Relaxed structures: VMn2Zn

One point defect at a time was put into VMn2Zn: Zn-on-V antisite; V-on-Zn antisite. The perfect cell has 32 atoms. Its lattice was held, and the atoms relaxed.

VMn2Zn (P4/mmm), spin-polarized, relaxed in r2SCAN (doubtful):
{"group": "P4/mmm", "cell": {"a": 3.098, "c": 5.826}, "sites": [["Mn", "2h", 0.5, 0.5, 0.244], ["V", "1a", 0, 0, 0], ["Zn", "1b", 0, 0, 0.5]]}

A neutral Zn-on-V antisite in VMn2Zn (P4/mmm), 32-atom cell, spin-polarized, relaxed in r2SCAN (doubtful):
{"group": "I4/mmm", "cell": {"a": 8.763, "c": 11.652}, "sites": [["Mn", "16n", 0, 0.2501, 0.3783], ["Mn", "16n", 0, 0.2524, 0.123], ["V", "2b", 0, 0, 0.5], ["V", "4c", 0, 0.5, 0], ["V", "8h", 0.2482, 0.2482, 0], ["Zn", "2a", 0, 0, 0], ["Zn", "4d", 0, 0.5, 0.25], ["Zn", "4e", 0, 0, 0.2515], ["Zn", "8f", 0.25, 0.25, 0.25]]}

A neutral Zn-on-V antisite in VMn2Zn (P4/mmm), 32-atom cell, spin-polarized, relaxed in PBEsol (doubtful):
{"group": "I4/mmm", "cell": {"a": 8.238, "c": 11.329}, "sites": [["Mn", "16n", 0, 0.2494, 0.3817], ["Mn", "16n", 0, 0.2555, 0.1204], ["V", "2b", 0, 0, 0.5], ["V", "4c", 0, 0.5, 0], ["V", "8h", 0.2465, 0.2465, 0], ["Zn", "2a", 0, 0, 0], ["Zn", "4d", 0, 0.5, 0.25], ["Zn", "4e", 0, 0, 0.249], ["Zn", "8f", 0.25, 0.25, 0.25]]}

A neutral V-on-Zn antisite in VMn2Zn (P4/mmm), 32-atom cell, spin-polarized, relaxed in r2SCAN (doubtful):
{"group": "I4/mmm", "cell": {"a": 8.763, "c": 11.652}, "sites": [["Mn", "16n", 0, 0.2467, 0.3713], ["Mn", "16n", 0, 0.2516, 0.1271], ["V", "2b", 0, 0, 0.5], ["V", "4d", 0, 0.5, 0.25], ["V", "4e", 0, 0, 0.2428], ["V", "8f", 0.25, 0.25, 0.25], ["Zn", "2a", 0, 0, 0], ["Zn", "4c", 0, 0.5, 0], ["Zn", "8h", 0.2463, 0.2463, 0.5]]}

A neutral V-on-Zn antisite in VMn2Zn (P4/mmm), 32-atom cell, spin-polarized, relaxed in PBEsol (doubtful):
{"group": "I4/mmm", "cell": {"a": 8.238, "c": 11.329}, "sites": [["Mn", "16n", 0, 0.2457, 0.3697], ["Mn", "16n", 0, 0.2519, 0.1314], ["V", "2b", 0, 0, 0.5], ["V", "4d", 0, 0.5, 0.25], ["V", "4e", 0, 0, 0.2445], ["V", "8f", 0.25, 0.25, 0.25], ["Zn", "2a", 0, 0, 0], ["Zn", "4c", 0, 0.5, 0], ["Zn", "8h", 0.249, 0.249, 0.5]]}
